Relaxed structures: Hf2Zn3

The outermost plane of Zn on both faces of a (001) film of Hf2Zn3 was replaced by Li, In or Hg. The film has 20 atoms in its cell. They relaxed, at the in-plane lattice that an earlier step gave it.

A (001) film of Hf2Zn3, about 8 Å thick, relaxed in PBEsol:
20
Lattice="12.8648 0.0004 0 -0.3863 3.1284 0 0 0 19.2745" pbc="T T F"
Zn 12.123 1.497 6.33
Zn 9.564 1.181 6.379
Zn 4.079 2.092 6.434
Hf 1.848 0.228 6.587
Hf 6.956 2.447 6.659
Hf 10.634 2.901 8.464
Hf 5.476 0.676 8.557
Zn 8.332 1.029 8.62
Zn 0.387 1.636 8.598
Zn 2.805 1.934 8.641
Zn 9.673 1.194 10.634
Zn 12.092 1.493 10.677
Zn 4.147 2.1 10.654
Hf 7.003 2.453 10.718
Hf 1.845 0.228 10.81
Hf 5.522 0.682 12.616
Hf 10.631 2.901 12.687
Zn 8.399 1.037 12.841
Zn 0.356 1.632 12.944
Zn 2.915 1.948 12.895

A (001) film of Hf2Zn3, about 8 Å thick, relaxed in r2SCAN:
20
Lattice="12.8648 0.0004 0 -0.3863 3.1284 0 0 0 19.2745" pbc="T T F"
Zn 9.57 1.182 6.342
Zn 12.131 1.498 6.302
Zn 4.081 2.092 6.401
Hf 1.858 0.229 6.553
Hf 6.97 2.449 6.611
Hf 10.631 2.901 8.45
Hf 5.472 0.676 8.541
Zn 8.327 1.028 8.605
Zn 0.387 1.636 8.591
Zn 2.811 1.935 8.638
Zn 9.668 1.194 10.636
Zn 12.091 1.493 10.684
Zn 4.152 2.101 10.67
Hf 7.006 2.453 10.734
Hf 1.847 0.228 10.825
Hf 5.508 0.68 12.663
Hf 10.621 2.899 12.721
Zn 8.398 1.037 12.874
Zn 2.909 1.947 12.933
Zn 0.348 1.631 12.973

A (001) film of Hf2Zn3, about 8 Å thick, with In for the outermost Zn, relaxed in PBEsol:
20
Lattice="12.8648 0.0004 0 -0.3863 3.1284 0 0 0 19.6142" pbc="T T F"
In 12.199 1.506 6.146
In 9.44 1.166 6.189
In 4.084 2.092 6.284
Hf 1.848 0.228 6.804
Hf 6.897 2.44 6.917
Zn 0.367 1.633 8.746
Hf 10.642 2.902 8.705
Hf 5.438 0.671 8.831
Zn 8.394 1.036 8.752
Zn 2.801 1.934 8.801
Zn 9.677 1.195 10.813
Hf 7.041 2.457 10.783
Hf 1.836 0.227 10.91
Zn 12.111 1.495 10.868
Zn 4.085 2.092 10.862
Hf 5.581 0.689 12.698
Hf 10.63 2.901 12.81
In 8.395 1.037 13.33
In 3.039 1.963 13.426
In 0.28 1.623 13.468

A (001) film of Hf2Zn3, about 8 Å thick, with In for the outermost Zn, relaxed in r2SCAN:
20
Lattice="12.8648 0.0004 0 -0.3863 3.1284 0 0 0 19.6142" pbc="T T F"
In 9.444 1.166 6.15
In 12.205 1.507 6.108
In 4.09 2.093 6.256
Hf 1.852 0.229 6.785
Hf 6.907 2.441 6.882
Zn 8.39 1.036 8.74
Zn 0.367 1.633 8.741
Hf 10.639 2.902 8.683
Hf 5.432 0.671 8.82
Zn 2.801 1.934 8.8
Zn 9.677 1.195 10.814
Hf 7.047 2.458 10.794
Hf 1.84 0.227 10.932
Zn 12.112 1.495 10.874
Zn 4.088 2.093 10.874
Hf 5.571 0.688 12.733
Hf 10.626 2.9 12.829
In 8.389 1.036 13.358
In 0.274 1.622 13.507
In 3.034 1.963 13.465

A (001) film of Hf2Zn3, about 8 Å thick, with Hg for the outermost Zn, relaxed in PBEsol:
20
Lattice="12.8648 0.0004 0 -0.3863 3.1284 0 0 0 19.6142" pbc="T T F"
Hg 12.266 1.514 6.076
Hg 9.489 1.172 6.16
Hg 4.099 2.094 6.382
Hf 1.891 0.233 6.783
Hf 6.94 2.445 6.827
Hf 10.628 2.9 8.644
Hf 5.476 0.676 8.759
Zn 8.32 1.027 8.771
Zn 0.371 1.634 8.758
Zn 2.794 1.933 8.858
Zn 9.685 1.196 10.756
Zn 4.159 2.102 10.843
Zn 12.108 1.495 10.856
Hf 7.002 2.453 10.855
Hf 1.85 0.228 10.97
Hf 5.539 0.684 12.788
Hf 10.588 2.895 12.831
Hg 8.379 1.035 13.232
Hg 0.213 1.614 13.538
Hg 2.99 1.957 13.454

A (001) film of Hf2Zn3, about 8 Å thick, with Hg for the outermost Zn, relaxed in r2SCAN:
20
Lattice="12.8648 0.0004 0 -0.3863 3.1284 0 0 0 19.6142" pbc="T T F"
Hg 12.281 1.516 5.954
Hg 9.498 1.173 6.058
Hg 4.108 2.095 6.342
Hf 1.882 0.232 6.743
Hf 6.969 2.449 6.8
Hf 5.468 0.675 8.749
Zn 0.358 1.632 8.737
Hf 10.626 2.9 8.664
Zn 8.329 1.028 8.766
Zn 2.794 1.933 8.835
Zn 9.685 1.196 10.779
Zn 4.15 2.1 10.849
Hf 1.853 0.229 10.95
Zn 12.121 1.497 10.878
Hf 7.011 2.454 10.865
Hf 5.509 0.68 12.814
Hf 10.597 2.896 12.871
Hg 8.37 1.033 13.272
Hg 2.98 1.956 13.556
Hg 0.197 1.612 13.66
